Relaxed structures: VPt3

The amount of Ti in VPt3 was varied, by putting it in place of one V atom in cells of 32 and 16 atoms. In each cell the atoms and the lattice relaxed.

Ti substituting for V in VPt3 (Pm-3m), 12.5% Ti, spin-polarized, relaxed in PBEsol (Quantum ESPRESSO):
{"group": "Pm-3m", "cell": {"a": 7.739}, "sites": [["Pt", "12i", 0, 0.2504, 0.2504], ["Pt", "12j", 0.25, 0.25, 0.5], ["Ti", "1a", 0, 0, 0], ["V", "1b", 0.5, 0.5, 0.5], ["V", "3c", 0, 0.5, 0.5], ["V", "3d", 0, 0, 0.5]]}

Ti substituting for V in VPt3 (Pm-3m), 25% Ti, spin-polarized, relaxed in PBEsol (Quantum ESPRESSO):
{"group": "Im-3m", "cell": {"a": 7.747}, "sites": [["Pt", "24h", 0, 0.2504, 0.2504], ["Ti", "2a", 0, 0, 0], ["V", "6b", 0, 0, 0.5]]}
